Relaxed structures: IrNiPd4

In IrNiPd4, every Ir atom was replaced by Co, Ru or Rh. Each began in the structure of IrNiPd4, and the atoms and the lattice relaxed within its symmetry.

IrNiPd4 (Amm2), spin-polarized, relaxed in vdW-DF2 (VASP):
{"group": "Amm2", "cell": {"a": 4.697, "b": 2.827, "c": 14.56}, "sites": [["Ir", "2b", 0.5, 0, 0.1157], ["Ni", "2a", 0, 0, 0.3383], ["Pd", "2a", 0, 0, 0.6744], ["Pd", "2a", 0, 0, 0.9982], ["Pd", "2b", 0.5, 0, 0.4489], ["Pd", "2b", 0.5, 0, 0.7826]]}

CoNiPd4 (Amm2), spin-polarized, relaxed in PBEsol (VASP):
{"group": "Amm2", "cell": {"a": 4.385, "b": 2.687, "c": 13.643}, "sites": [["Co", "2b", 0.5, 0, 0.8841], ["Ni", "2a", 0, 0, 0.6635], ["Pd", "2a", 0, 0, 0], ["Pd", "2a", 0, 0, 0.3284], ["Pd", "2b", 0.5, 0, 0.219], ["Pd", "2b", 0.5, 0, 0.5468]]}

CoNiPd4 (Amm2), spin-polarized, relaxed in vdW-DF2 (VASP):
{"group": "Amm2", "cell": {"a": 4.632, "b": 2.836, "c": 14.186}, "sites": [["Co", "2b", 0.5, 0, 0.1183], ["Ni", "2a", 0, 0, 0.3341], ["Pd", "2a", 0, 0, 0.6703], ["Pd", "2a", 0, 0, 0.9957], ["Pd", "2b", 0.5, 0, 0.4575], ["Pd", "2b", 0.5, 0, 0.7822]]}

RuNiPd4 (Amm2), spin-polarized, relaxed in PBEsol (VASP):
{"group": "Amm2", "cell": {"a": 4.415, "b": 2.686, "c": 13.939}, "sites": [["Ni", "2a", 0, 0, 0.3381], ["Pd", "2a", 0, 0, 0.0015], ["Pd", "2a", 0, 0, 0.6742], ["Pd", "2b", 0.5, 0, 0.4481], ["Pd", "2b", 0.5, 0, 0.7816], ["Ru", "2b", 0.5, 0, 0.1146]]}

RuNiPd4 (Amm2), spin-polarized, relaxed in vdW-DF2 (VASP):
{"group": "Amm2", "cell": {"a": 4.664, "b": 2.823, "c": 14.599}, "sites": [["Ni", "2a", 0, 0, 0.3389], ["Pd", "2a", 0, 0, 0.0006], ["Pd", "2a", 0, 0, 0.6759], ["Pd", "2b", 0.5, 0, 0.4477], ["Pd", "2b", 0.5, 0, 0.7812], ["Ru", "2b", 0.5, 0, 0.1138]]}

RhNiPd4 (Amm2), spin-polarized, relaxed in PBEsol (VASP):
{"group": "Amm2", "cell": {"a": 4.438, "b": 2.695, "c": 13.913}, "sites": [["Ni", "2a", 0, 0, 0.3377], ["Pd", "2a", 0, 0, 0.0001], ["Pd", "2a", 0, 0, 0.6747], ["Pd", "2b", 0.5, 0, 0.4478], ["Pd", "2b", 0.5, 0, 0.7828], ["Rh", "2b", 0.5, 0, 0.115]]}

RhNiPd4 (Amm2), spin-polarized, relaxed in vdW-DF2 (VASP):
{"group": "Amm2", "cell": {"a": 4.666, "b": 2.847, "c": 14.562}, "sites": [["Ni", "2a", 0, 0, 0.3378], ["Pd", "2a", 0, 0, 0.6754], ["Pd", "2a", 0, 0, 0.9977], ["Pd", "2b", 0.5, 0, 0.4489], ["Pd", "2b", 0.5, 0, 0.783], ["Rh", "2b", 0.5, 0, 0.1153]]}

CoNiPd4 (Amm2), held on the lattice of IrNiPd4, spin-polarized, relaxed in r2SCAN (VASP):
{"group": "Amm2", "cell": {"a": 4.518, "b": 2.718, "c": 14.059}, "sites": [["Co", "2b", 0.5, 0, 0.1172], ["Ni", "2a", 0, 0, 0.3357], ["Pd", "2a", 0, 0, 0.6718], ["Pd", "2a", 0, 0, 0.9972], ["Pd", "2b", 0.5, 0, 0.4546], ["Pd", "2b", 0.5, 0, 0.7816]]}

CoNiPd4 (Amm2), held on the lattice of IrNiPd4, spin-polarized, relaxed in PBEsol (VASP):
{"group": "Amm2", "cell": {"a": 4.444, "b": 2.699, "c": 13.915}, "sites": [["Co", "2b", 0.5, 0, 0.1153], ["Ni", "2a", 0, 0, 0.3372], ["Pd", "2a", 0, 0, 0.0008], ["Pd", "2a", 0, 0, 0.6721], ["Pd", "2b", 0.5, 0, 0.4526], ["Pd", "2b", 0.5, 0, 0.7803]]}

CoNiPd4 (Amm2), held on the lattice of IrNiPd4, spin-polarized, relaxed in vdW-DF2 (VASP):
{"group": "Amm2", "cell": {"a": 4.696, "b": 2.827, "c": 14.561}, "sites": [["Co", "2b", 0.5, 0, 0.1174], ["Ni", "2a", 0, 0, 0.3352], ["Pd", "2a", 0, 0, 0.6712], ["Pd", "2a", 0, 0, 0.9967], ["Pd", "2b", 0.5, 0, 0.4565], ["Pd", "2b", 0.5, 0, 0.781]]}
